Relaxed structures: NiTa2O6

In NiTa2O6, one Ta atom in 8 was replaced by Mg, Sb or Au. All runs used one cell of 36 atoms, in which the atoms and the lattice relaxed.

Mg substituting for Ta in NiTa2O6 (P42/mnm), 1 in 8, spin-polarized, relaxed in HSE06:
36
Lattice="-4.6319 4.6319 0.0002 -4.7081 -4.7081 0 4.6698 0.0383 9.027" pbc="T T T"
O -3.245 -3.247 0.011
O -1.462 -1.463 0.011
Ni -0.001 0 0.031
O -0.926 0.926 1.372
O -3.706 3.705 1.371
Ta -2.316 2.316 1.511
Ta -2.355 -2.354 1.643
O -3.749 -0.96 1.551
O -5.592 0.883 1.551
Mg 0 -0.001 2.923
O -6.088 -1.456 2.976
Ta -4.671 -0.038 2.972
O -3.253 1.379 2.976
O -3.239 -3.24 3.079
O -1.469 -1.47 3.079
Ni -2.354 -2.354 4.503
O -3.786 -0.922 4.527
O -5.554 0.845 4.527
O 0.996 -0.996 4.585
O -0.993 0.993 4.585
Ni -2.315 2.314 4.557
Ta 0.002 -0.003 5.871
O -1.453 -1.455 5.974
Ta -4.669 -0.04 6.021
O -3.269 1.361 6.048
O 1.455 1.453 5.974
O -1.362 3.268 6.048
O 0.923 -0.923 7.399
O -0.921 0.92 7.399
Ta -2.353 -2.355 7.526
O -0.934 -3.775 7.568
O -3.773 -0.936 7.567
Ta -2.315 2.315 7.581
O -1.452 -1.453 8.972
Ni 0 -0.001 8.961
O 1.452 1.451 8.972

Mg substituting for Ta in NiTa2O6 (P42/mnm), 1 in 8, spin-polarized, relaxed in PBEsol:
36
Lattice="-4.6343 4.6343 -0.0003 -4.7099 -4.7099 0 4.6724 0.0376 8.9743" pbc="T T T"
O -3.263 -3.264 0.009
O -1.447 -1.448 0.009
Ni 0 -0.001 0.026
O -0.93 0.929 1.364
O -3.704 3.703 1.364
O -3.763 -0.947 1.466
O -5.581 0.87 1.465
Ta -2.317 2.316 1.52
Ta -2.355 -2.356 1.608
O -6.075 -1.442 2.95
Ta -4.673 -0.038 2.947
Mg 0.001 -0.001 2.92
O -3.269 1.365 2.95
O -3.242 -3.244 3.046
O -1.466 -1.469 3.046
Ni -2.354 -2.356 4.478
O -3.776 -0.935 4.487
O -5.567 0.857 4.489
Ni -2.317 2.316 4.519
O 0.973 -0.974 4.554
O -0.972 0.971 4.554
Ta 0 -0.001 5.829
O -1.453 -1.454 5.943
O 1.453 1.452 5.943
Ta -4.67 -0.04 5.994
O -3.27 1.362 6.034
O -1.363 3.269 6.034
O 0.901 -0.901 7.447
O -0.899 0.899 7.447
O -0.935 -3.776 7.522
Ta -2.354 -2.357 7.49
O -3.774 -0.937 7.523
Ta -2.317 2.316 7.517
O -1.435 -1.437 8.921
Ni 0.001 -0.001 8.924
O 1.437 1.435 8.921

Mg substituting for Ta in NiTa2O6 (P42/mnm), 1 in 8, spin-polarized, relaxed in r2SCAN:
36
Lattice="-4.6431 4.6431 0.0005 -4.7158 -4.7158 0 4.679 0.0368 9.0165" pbc="T T T"
O -3.26 -3.261 0.009
O -1.455 -1.457 0.009
Ni 0.001 -0.002 0.033
O -0.931 0.931 1.381
O -3.713 3.713 1.379
O -3.766 -0.95 1.491
O -5.592 0.876 1.491
Ta -2.32 2.319 1.523
Ta -2.357 -2.359 1.619
Mg 0 -0.001 2.933
O -6.086 -1.443 2.954
Ta -4.679 -0.037 2.965
O -3.274 1.37 2.954
O -3.245 -3.246 3.057
O -1.47 -1.472 3.057
Ni -2.357 -2.359 4.496
O -3.789 -0.928 4.513
O -5.569 0.853 4.512
Ni -2.322 2.321 4.544
O 0.965 -0.966 4.567
O -0.965 0.965 4.568
Ta -0.001 0 5.858
O -1.452 -1.455 5.975
Ta -4.679 -0.038 6.022
O 1.455 1.452 5.975
O -3.279 1.364 6.07
O -1.365 3.278 6.07
Ta -2.357 -2.359 7.525
O 0.908 -0.909 7.464
O -0.908 0.908 7.464
O -0.937 -3.78 7.555
O -3.777 -0.94 7.552
Ta -2.322 2.322 7.562
O -1.446 -1.447 8.963
Ni 0 -0.001 8.96
O 1.446 1.446 8.963

Sb substituting for Ta in NiTa2O6 (P42/mnm), 1 in 8, spin-polarized, relaxed in HSE06:
36
Lattice="-4.7208 4.7208 0 -4.7259 -4.7259 0 4.7233 0.0026 9.1158" pbc="T T T"
O -6.193 -1.472 0.005
Ni -4.723 -0.003 0.01
O -3.254 1.467 0.005
Ta -2.363 -2.363 1.538
Ta -2.36 2.36 1.544
O -3.768 -0.958 1.592
O -0.945 0.945 1.577
O -5.679 0.953 1.592
O -3.775 3.775 1.577
O -3.321 -3.321 2.966
O -6.127 -1.406 2.958
O -1.405 -1.405 2.966
Ta -4.723 -0.003 3.021
Sb 0 0 3.023
O -3.319 1.401 2.958
Ni -2.36 2.36 4.549
Ni -2.363 -2.363 4.564
O -3.831 -0.895 4.557
O 0.893 -0.893 4.551
O -5.616 0.89 4.557
O -0.893 0.893 4.551
Ta -4.723 -0.003 6.094
Ta 0 0 6.116
O -1.404 -1.404 6.164
O -3.319 1.402 6.155
O 1.404 1.404 6.164
O -1.402 3.319 6.155
O -0.96 -3.766 7.519
O -3.766 -0.96 7.519
O 0.959 -0.959 7.516
O -0.959 0.959 7.516
Ta -2.363 -2.363 7.584
Ta -2.36 2.36 7.579
O 1.471 -3.25 9.115
O 3.25 -1.471 9.115
Ni -4.723 -0.003 9.11

Sb substituting for Ta in NiTa2O6 (P42/mnm), 1 in 8, spin-polarized, relaxed in PBEsol:
36
Lattice="-4.7165 4.7165 0 -4.7241 -4.7241 0 4.7203 0.0038 9.0319" pbc="T T T"
O -6.173 -1.457 0.005
Ni -4.72 -0.004 0.009
O -3.267 1.449 0.005
Ta -2.362 -2.362 1.519
O -3.769 -0.955 1.549
O -5.672 0.948 1.549
O -0.94 0.94 1.522
Ta -2.358 2.358 1.531
O -3.776 3.776 1.522
O -3.311 -3.311 2.966
O -6.126 -1.409 2.954
O -1.414 -1.414 2.966
Ta -4.72 -0.004 2.986
Sb 0 0 2.999
O -3.315 1.402 2.954
Ni -2.362 -2.362 4.527
O -3.813 -0.912 4.514
O 0.911 -0.911 4.53
O -5.628 0.904 4.514
O -0.911 0.911 4.53
Ni -2.358 2.358 4.505
Ta -4.72 -0.004 6.038
O -1.405 -1.405 6.087
Ta 0 0 6.078
O -3.314 1.402 6.072
O 1.405 1.405 6.087
O -1.402 3.314 6.072
O -0.959 -3.765 7.472
Ta -2.362 -2.362 7.51
O -3.765 -0.959 7.472
O 0.957 -0.957 7.481
O -0.957 0.957 7.481
Ta -2.358 2.358 7.501
Ni -4.72 -0.004 9.01
O -3.264 1.453 9.029
O -1.453 3.264 9.029

Sb substituting for Ta in NiTa2O6 (P42/mnm), 1 in 8, spin-polarized, relaxed in r2SCAN:
36
Lattice="-4.7188 4.7188 0 -4.7241 -4.7241 0 4.7214 0.0027 9.1045" pbc="T T T"
O -6.182 -1.463 0.005
Ni -4.721 -0.003 0.009
O -3.261 1.458 0.005
Ta -2.362 -2.362 1.534
Ta -2.359 2.359 1.541
O -3.768 -0.956 1.578
O -0.943 0.943 1.561
O -5.675 0.951 1.578
O -3.776 3.776 1.561
O -3.317 -3.317 2.974
O -6.126 -1.407 2.965
O -1.407 -1.407 2.974
Ta -4.721 -0.003 3.016
Sb 0 0 3.021
O -3.317 1.402 2.965
Ni -2.359 2.359 4.543
Ni -2.362 -2.362 4.56
O -3.821 -0.903 4.551
O 0.901 -0.901 4.551
O -5.622 0.898 4.551
O -0.901 0.901 4.551
O -1.405 -1.405 6.146
Ta -4.721 -0.003 6.085
Ta 0 0 6.112
O -3.316 1.403 6.135
O 1.405 1.405 6.146
O -1.403 3.316 6.135
O -0.958 -3.766 7.521
O -3.766 -0.958 7.521
O 0.957 -0.957 7.521
O -0.957 0.957 7.521
Ta -2.362 -2.362 7.574
Ta -2.359 2.359 7.568
O 1.462 -3.257 9.103
O 3.257 -1.462 9.103
Ni -4.721 -0.003 9.094

Au substituting for Ta in NiTa2O6 (P42/mnm), 1 in 8, spin-polarized, relaxed in HSE06:
36
Lattice="-4.7108 4.7108 0 -4.7125 -4.7125 0 4.7117 0.0009 9.1201" pbc="T T T"
O -3.242 -3.242 0.003
O -6.176 -1.465 0.01
O -1.471 -1.471 0.003
Ni -4.712 -0.001 0.005
O -3.247 1.464 0.01
Ta -2.356 -2.356 1.539
O -3.761 -0.952 1.593
O -0.935 0.935 1.551
O -5.663 0.95 1.593
Ta -2.355 2.355 1.553
O -3.775 3.775 1.551
O -3.312 -3.312 2.983
O -6.115 -1.404 2.966
O -1.4 -1.4 2.983
Ta -4.712 -0.001 3.022
Au 0 0 3.029
O -3.309 1.402 2.966
Ni -2.355 2.355 4.536
Ni -2.356 -2.356 4.573
O -3.819 -0.893 4.559
O 0.898 -0.898 4.567
O -5.604 0.891 4.559
O -0.898 0.898 4.567
Ta -4.712 -0.001 6.094
Ta 0 0 6.102
O -3.308 1.403 6.147
O -1.403 3.308 6.147
O -1.402 -1.402 6.166
O 1.402 1.402 6.166
O -0.956 -3.757 7.522
O -3.757 -0.956 7.522
O 0.956 -0.956 7.52
O -0.956 0.956 7.52
Ta -2.356 -2.356 7.592
Ta -2.355 2.355 7.584
Ni -4.712 -0.001 9.118

Au substituting for Ta in NiTa2O6 (P42/mnm), 1 in 8, spin-polarized, relaxed in PBEsol:
36
Lattice="-4.6953 4.6953 0 -4.7105 -4.7105 0 4.7029 0.0076 9.0376" pbc="T T T"
O -3.261 -3.261 0.005
O -6.149 -1.454 -0.001
O -1.45 -1.45 0.005
O -3.256 1.439 -0.001
Ta -2.355 -2.355 1.534
O -3.762 -0.949 1.543
O -5.644 0.934 1.543
O -0.932 0.932 1.492
Ta -2.348 2.348 1.532
O -3.764 3.764 1.492
O -3.282 -3.282 3.002
O -6.109 -1.413 2.965
O -1.429 -1.429 3.002
Ta -4.703 -0.008 2.98
Au 0 0 3.02
O -3.297 1.398 2.965
Ni -2.355 -2.355 4.51
O -3.797 -0.914 4.515
O -5.609 0.899 4.515
Ni -2.348 2.348 4.501
O 0.947 -0.947 4.572
O -0.947 0.947 4.572
Ta -4.703 -0.008 6.037
Ta 0 0 6.034
O -1.409 -1.409 6.071
O -3.298 1.397 6.071
O 1.409 1.409 6.071
O -1.397 3.298 6.071
O -0.954 -3.757 7.483
Ta -2.355 -2.355 7.512
O -3.757 -0.954 7.483
O 0.947 -0.947 7.481
O -0.947 0.947 7.481
Ta -2.348 2.348 7.52
Ni -4.703 -0.008 9.03
Ni 0 0 9.032

Au substituting for Ta in NiTa2O6 (P42/mnm), 1 in 8, spin-polarized, relaxed in r2SCAN:
36
Lattice="-4.706 4.706 0 -4.7128 -4.7128 0 4.7094 0.0034 9.1102" pbc="T T T"
O -3.252 -3.252 0.003
O -6.165 -1.459 0.005
O -1.46 -1.46 0.003
Ni -4.709 -0.003 0.002
O -3.254 1.452 0.005
Ta -2.356 -2.356 1.537
O -0.936 0.936 1.523
Ta -2.353 2.353 1.546
O -3.77 3.77 1.523
O -3.763 -0.95 1.576
O -5.656 0.943 1.576
O -3.294 -3.294 3.003
O -6.115 -1.409 2.974
O -1.418 -1.418 3.003
Ta -4.709 -0.003 3.014
Au 0 0 3.033
O -3.304 1.402 2.974
Ni -2.353 2.353 4.532
Ni -2.356 -2.356 4.558
O -3.81 -0.903 4.553
O 0.921 -0.921 4.587
O -5.609 0.896 4.553
O -0.921 0.921 4.587
O -1.406 -1.406 6.143
Ta -4.709 -0.003 6.085
Ta 0 0 6.094
O -3.304 1.402 6.131
O 1.406 1.406 6.143
O -1.402 3.304 6.131
O -0.954 -3.758 7.526
O -3.758 -0.954 7.526
O 0.953 -0.953 7.527
O -0.953 0.953 7.527
Ta -2.356 -2.356 7.579
Ta -2.353 2.353 7.577
Ni -4.709 -0.003 9.104
